Relaxed structures: NbTiSi2

In NbTiSi2, every Nb atom was replaced by Zr or Ta. Each began in the structure of NbTiSi2, and the atoms and the lattice relaxed within its symmetry.

ZrTiSi2 (Cmmm), held on the lattice of NbTiSi2, relaxed in PBE (VASP):
{"group": "Cmmm", "cell": {"a": 3.578, "b": 4.539, "c": 7.545}, "sites": [["Si", "4l", 0, 0.5, 0.2654], ["Ti", "2d", 0, 0, 0.5], ["Zr", "2a", 0, 0, 0]]}
